Relaxed structures: GaCdInO4

In GaCdInO4 at 7.5 GPa, every Cd atom was replaced by Mg, Cu or Zn. Each began in the structure of GaCdInO4, and the atoms and the lattice relaxed at 7.5 GPa within its symmetry.

GaMgInO4 (R3m), at 7.5 GPa, relaxed in PBEsol:
{"group": "R3m", "cell": {"a": 3.3, "c": 24.888}, "sites": [["Ga", "3a", 0, 0, 0.2122], ["In", "3a", 0, 0, 0.9984], ["Mg", "3a", 0, 0, 0.7845], ["O", "3a", 0, 0, 0.1344], ["O", "3a", 0, 0, 0.2887], ["O", "3a", 0, 0, 0.7059], ["O", "3a", 0, 0, 0.8759]]}

GaCuInO4 (R3m), at 7.5 GPa, spin-polarized, relaxed in PBEsol:
{"group": "R3m", "cell": {"a": 3.334, "c": 24.177}, "sites": [["Cu", "3a", 0, 0, 0.7863], ["Ga", "3a", 0, 0, 0.2115], ["In", "3a", 0, 0, 0.0009], ["O", "3a", 0, 0, 0.1316], ["O", "3a", 0, 0, 0.2893], ["O", "3a", 0, 0, 0.7068], ["O", "3a", 0, 0, 0.8737]]}

GaZnInO4 (R3m), at 7.5 GPa, relaxed in PBEsol:
{"group": "R3m", "cell": {"a": 3.272, "c": 25.395}, "sites": [["Ga", "3a", 0, 0, 0.7872], ["In", "3a", 0, 0, 0.0028], ["O", "3a", 0, 0, 0.1212], ["O", "3a", 0, 0, 0.2948], ["O", "3a", 0, 0, 0.7113], ["O", "3a", 0, 0, 0.8641], ["Zn", "3a", 0, 0, 0.2186]]}
